Tetragonal TiAu2Sn from first principles

The starting structure is a calculated one from the Alexandria database (agm001229151).

Method
r2SCAN: meta-GGA DFT (our DFT code), gave the structure
HSE06: hybrid DFT (our DFT code), relaxed for itself

Computing times, on virtual CPUs of a shared AMD EPYC server
Method | k-points | One run
r2SCAN (our DFT code) | 9×9×9 | 30 s on 1 CPU
r2SCAN-L (VASP) | 9×9×9 | not given
LAK (VASP) | 9×9×9 | not given
HSE06 (our DFT code) | 7×7×7 | 39 s on 2 CPUs
PBEsol+DMFT (w2dynamics) | 14×14×12 | not given
One run is the wall time to compute the 4-atom cell from scratch, at fixed geometry with those k-points, plus any analysis of its bands, orbitals and charges, which differs between methods. DMFT's k-points and times are for primitive cells, which can have fewer atoms, and one run covers its bands and all the iterations of its loop.

The plasma energy is the unscreened one, from the bands' slopes on the Fermi surface, which was sampled on a fine grid of its own, and not on the k-mesh. It is not the plasmon's energy, which is shifted by transitions between bands. Among metals that have been measured, Drude fits to optical data mostly come within 10% of such values for simple and noble metals. They are up to about 40% lower for transition metals and their compounds, and lower still for strongly correlated ones. The mean over directions is a root mean square. Spin-orbit coupling can matter with Au: in tests on metals with 5d elements, it lowered the plasma energy by 5% typically and 17% at most. The resistivity is only the part that phonons cause in a perfect, ordered crystal, by the Boltzmann equation with harmonic phonons and no thermal expansion. In tests, half of 74 compounds measured 1.1 to 2 times r2SCAN's value, or 1.2 to 2.1 times PBEsol's, in part from their defects. A quarter measured more, carbides often several times as much, and a few about a third less than was computed. Spin-orbit coupling is left out, and can matter with Au: in tests with Ta, W, Re, Ir and Pt, leaving it out put the resistivity 4 to 36% low. The mean over directions is the inverse of the mean conductivity, and is near a polycrystal's value. HSE06 tends to make a metal's bands too wide and its moments too large, so a GGA is often nearer to measurement.

Structure
The crystal is tetragonal (P4/mmm). Its primitive cell in JSON:
{"lattice_angstrom": [[4.1485, 0.0, 0.0], [0.0, 4.1485, 0.0], [0.0, 0.0, 4.2397]], "species": ["Ti", "Sn", "Au", "Au"], "fractional": [[0.0, 0.0, 0.0], [0.5, 0.5, 0.0], [0.0, 0.5, 0.5], [0.5, 0.0, 0.5]]}

Properties
Property | r2SCAN | HSE06
Formation energy (eV/atom) | −0.253 | −0.241
Volume per atom (Å³) | 18.24 | 18.20
Resistivity from phonons at 300 K (mean over directions), in μΩ cm | 34.3 | n/a
Drude plasma energy (mean over directions), in eV | 4.38 | n/a

It has no band gap in r2SCAN, and the states at the Fermi level are mainly Ti d. It has none in HSE06 either. LAK in the program VASP disagrees on the formation energy, giving −0.105 eV/atom. Dynamical mean-field theory (PBEsol+DMFT in w2dynamics; U = 3.7 eV and J = 0.57 eV on Ti d) describes the paramagnet at 600 K. Such results depend on U and J. The paramagnet is a Fermi liquid. It has a mass enhancement of 1.3 and no large unscreened d moment.

Stability
At 0 K, r2SCAN finds no imaginary vibration in a supercell of 108 atoms.